Relaxed structures: TiSi

In TiSi, every Ti atom was replaced by Hf or Ta. Each began in the structure of TiSi, and the atoms and the lattice relaxed within its symmetry.

HfSi (Cmmm), held on the lattice of TiSi, relaxed in PW91 (SIESTA):
{"group": "Cmmm", "cell": {"a": 3.652, "b": 4.241, "c": 3.814}, "sites": [["Hf", "2b", 0, 0.5, 0], ["Si", "2d", 0, 0, 0.5]]}
